Relaxed structures: LaFe4Al8

Biaxial strain was applied to LaFe4Al8 in the (001) plane. Positive strain is tensile. The atoms and the rest of the lattice relaxed, so that the only stress is the imposed one.

LaFe4Al8 (I4/mmm), spin-polarized, relaxed in PBEsol (VASP):
{"group": "I4/mmm", "cell": {"a": 8.752, "c": 4.992}, "sites": [["Al", "8i", 0, 0.3432, 0], ["Al", "8j", 0, 0.2256, 0.5], ["Fe", "8f", 0.25, 0.25, 0.25], ["La", "2a", 0, 0, 0]]}

LaFe4Al8 (I4/mmm), spin-polarized, relaxed in r2SCAN+rVV10 (VASP) (doubtful):
{"group": "I4/mmm", "cell": {"a": 8.859, "c": 4.997}, "sites": [["Al", "8i", 0, 0.3455, 0], ["Al", "8j", 0, 0.2289, 0.5], ["Fe", "8f", 0.25, 0.25, 0.25], ["La", "2a", 0, 0, 0]]}

LaFe4Al8 (I4/mmm), -0.75% biaxial strain in the (001) plane, spin-polarized, relaxed in PBEsol (VASP):
{"group": "I4/mmm", "cell": {"a": 8.686, "c": 5.007}, "sites": [["Al", "8i", 0, 0.343, 0], ["Al", "8j", 0, 0.2253, 0.5], ["Fe", "8f", 0.25, 0.25, 0.25], ["La", "2a", 0, 0, 0]]}

LaFe4Al8 (I4/mmm), -0.75% biaxial strain in the (001) plane, spin-polarized, relaxed in r2SCAN+rVV10 (VASP) (doubtful):
{"group": "I4/mmm", "cell": {"a": 8.792, "c": 5.007}, "sites": [["Al", "8i", 0, 0.3453, 0], ["Al", "8j", 0, 0.2286, 0.5], ["Fe", "8f", 0.25, 0.25, 0.25], ["La", "2a", 0, 0, 0]]}

LaFe4Al8 (I4/mmm), -1.5% biaxial strain in the (001) plane, spin-polarized, relaxed in PBEsol (VASP):
{"group": "I4/mmm", "cell": {"a": 8.621, "c": 5.023}, "sites": [["Al", "8i", 0, 0.3428, 0], ["Al", "8j", 0, 0.225, 0.5], ["Fe", "8f", 0.25, 0.25, 0.25], ["La", "2a", 0, 0, 0]]}

LaFe4Al8 (I4/mmm), -1.5% biaxial strain in the (001) plane, spin-polarized, relaxed in r2SCAN+rVV10 (VASP) (doubtful):
{"group": "I4/mmm", "cell": {"a": 8.726, "c": 5.02}, "sites": [["Al", "8i", 0, 0.345, 0], ["Al", "8j", 0, 0.2282, 0.5], ["Fe", "8f", 0.25, 0.25, 0.25], ["La", "2a", 0, 0, 0]]}

LaFe4Al8 (I4/mmm), -2.25% biaxial strain in the (001) plane, spin-polarized, relaxed in PBEsol (VASP):
{"group": "I4/mmm", "cell": {"a": 8.555, "c": 5.04}, "sites": [["Al", "8i", 0, 0.3426, 0], ["Al", "8j", 0, 0.2248, 0.5], ["Fe", "8f", 0.25, 0.25, 0.25], ["La", "2a", 0, 0, 0]]}

LaFe4Al8 (I4/mmm), -2.25% biaxial strain in the (001) plane, spin-polarized, relaxed in r2SCAN+rVV10 (VASP) (doubtful):
{"group": "I4/mmm", "cell": {"a": 8.659, "c": 5.034}, "sites": [["Al", "8i", 0, 0.3447, 0], ["Al", "8j", 0, 0.2278, 0.5], ["Fe", "8f", 0.25, 0.25, 0.25], ["La", "2a", 0, 0, 0]]}

LaFe4Al8 (I4/mmm), -2.25% biaxial strain in the (001) plane, other dimensions held, spin-polarized, relaxed in PBEsol (VASP):
{"group": "I4/mmm", "cell": {"a": 8.555, "c": 4.992}, "sites": [["Al", "8i", 0, 0.343, 0], ["Al", "8j", 0, 0.2244, 0.5], ["Fe", "8f", 0.25, 0.25, 0.25], ["La", "2a", 0, 0, 0]]}

LaFe4Al8 (I4/mmm), -2.25% biaxial strain in the (001) plane, other dimensions held, spin-polarized, relaxed in r2SCAN+rVV10 (VASP) (doubtful):
{"group": "I4/mmm", "cell": {"a": 8.659, "c": 4.996}, "sites": [["Al", "8i", 0, 0.3451, 0], ["Al", "8j", 0, 0.2277, 0.5], ["Fe", "8f", 0.25, 0.25, 0.25], ["La", "2a", 0, 0, 0]]}
